Crystal record: Tm2Ni12P7 (P-6)

The starting structure is Materials Project mp-541971.

VASP relaxed the atoms and the lattice in PBE, with PBE PAW potentials (P, Ni_pv, Tm_3), a 520 eV cutoff, Gaussian smearing of 0.1 eV and 4×4×7 k-points along the computed cell's own vectors. The spins are collinear and spin–orbit coupling is left out, so no moment has an orbital part. An atom's moment is the part within a sphere round it, so the atoms' moments needn't add up to the cell's.

Computing times, on virtual CPUs of a shared server
Method | k-points | Work | Runs | Total CPU time
PBE (VASP) | 4×4×7 | 1 cell of 21 atoms, relaxed | 4 | 5.3 h
A total includes any relaxation, mostly from another method's geometry, and further runs for band edges, spin states, other properties or references, whose cells and meshes can differ.

The 4f electrons of Tm are frozen in the core, as in Tm³⁺, so no computed moment includes theirs. By Hund's rules the free ion has 7 μB, from spin and orbit together, and a crystal's field can lower that. The PBE formation energy is against the pure elements, each relaxed by the same method, and has no fitted corrections. In a test on known compounds, such values lay typically 0.05 eV per atom from measured enthalpies, and over 0.18 in one case of ten. It doesn't show whether the crystal is stable against other compounds.

The crystal is hexagonal, P-6 (No. 174), with a = 9.006 Å, c = 3.663 Å. These and the sites are of the conventional cell, and the computed one has 21 atoms.

Element | Site | Position | Spin moment in PBE, without the 4f electrons of Tm (μB)
P | 1d | 1/3, 2/3, 1/2 | 0.00
P | 3k | 0.2191, 0.2586, 1/2 | 0.00
P | 3j | 0.4453, 0.0731, 0 | 0.00
Ni | 3k | 0.2717, 0.0402, 1/2 | 0.00
Ni | 3k | 0.0579, 0.5438, 1/2 | 0.00
Ni | 3j | 0.3833, 0.2850, 0 | 0.00
Ni | 3j | 0.2114, 0.4502, 0 | 0.00
Tm | 1a | 0, 0, 0 | 0.00
Tm | 1f | 2/3, 1/3, 1/2 | 0.00

Property | Method and value
Net spin moment of the 21-atom cell, without the 4f electrons of Tm | PBE gives 0.00 μB
Formation energy | PBE gives −0.781 eV/atom
Volume | PBE gives 12.25 Å³ per atom

In PBE the state given has no atom with a moment of 0.1 μB or more, and no gap or one of under 0.1 eV. Its spins started with sizes of 1.5 μB on Ni. The crystal was first relaxed from a start with parallel spins, and two other patterns of signs were then tried at that geometry. Both ended with much the same moments as the first. An order that wasn't tried may lie lower. The relaxation kept the symmetry of the atoms and their starting spins. Any distortions of under 0.02 Å were then averaged out.

The measured lattice constant a is 9.0577 Å (Braun et al., 2000), while PBE gives 9.006 Å. The measured lattice constant c is 3.6641 Å (Braun et al., 2000), while PBE gives 3.663 Å.